Relaxed structures: Fe3Pt

The amount of Mn in Fe3Pt was varied, by putting it in place of one Fe atom in cells of 32, 16 and 8 atoms. In each cell the atoms and the lattice relaxed.

Mn substituting for Fe in Fe3Pt (Pm-3m), 4.17% Mn, spin-polarized, relaxed in PBEsol (VASP):
{"group": "P4/mmm", "cell": {"a": 7.313, "c": 7.422}, "sites": [["Fe", "1a", 0, 0, 0], ["Fe", "1c", 0.5, 0.5, 0], ["Fe", "1d", 0.5, 0.5, 0.5], ["Fe", "2e", 0, 0.5, 0.5], ["Fe", "2f", 0, 0.5, 0], ["Fe", "8s", 0, 0.2549, 0.2464], ["Fe", "8t", 0.2524, 0.5, 0.2509], ["Mn", "1b", 0, 0, 0.5], ["Pt", "4j", 0.2515, 0.2515, 0], ["Pt", "4k", 0.2492, 0.2492, 0.5]]}

Mn substituting for Fe in Fe3Pt (Pm-3m), 8.33% Mn, spin-polarized, relaxed in PBEsol (VASP):
{"group": "I4/mmm", "cell": {"a": 7.306, "c": 7.449}, "sites": [["Fe", "2b", 0, 0, 0.5], ["Fe", "4c", 0, 0.5, 0], ["Fe", "16n", 0, 0.2522, 0.2541], ["Mn", "2a", 0, 0, 0], ["Pt", "8h", 0.248, 0.248, 0]]}

Mn substituting for Fe in Fe3Pt (Pm-3m), 16.7% Mn, spin-polarized, relaxed in PBEsol (VASP):
{"group": "I4/mmm", "cell": {"a": 5.109, "c": 7.714}, "sites": [["Fe", "2a", 0, 0, 0], ["Fe", "8f", 0.25, 0.25, 0.25], ["Mn", "2b", 0, 0, 0.5], ["Pt", "4c", 0, 0.5, 0]]}
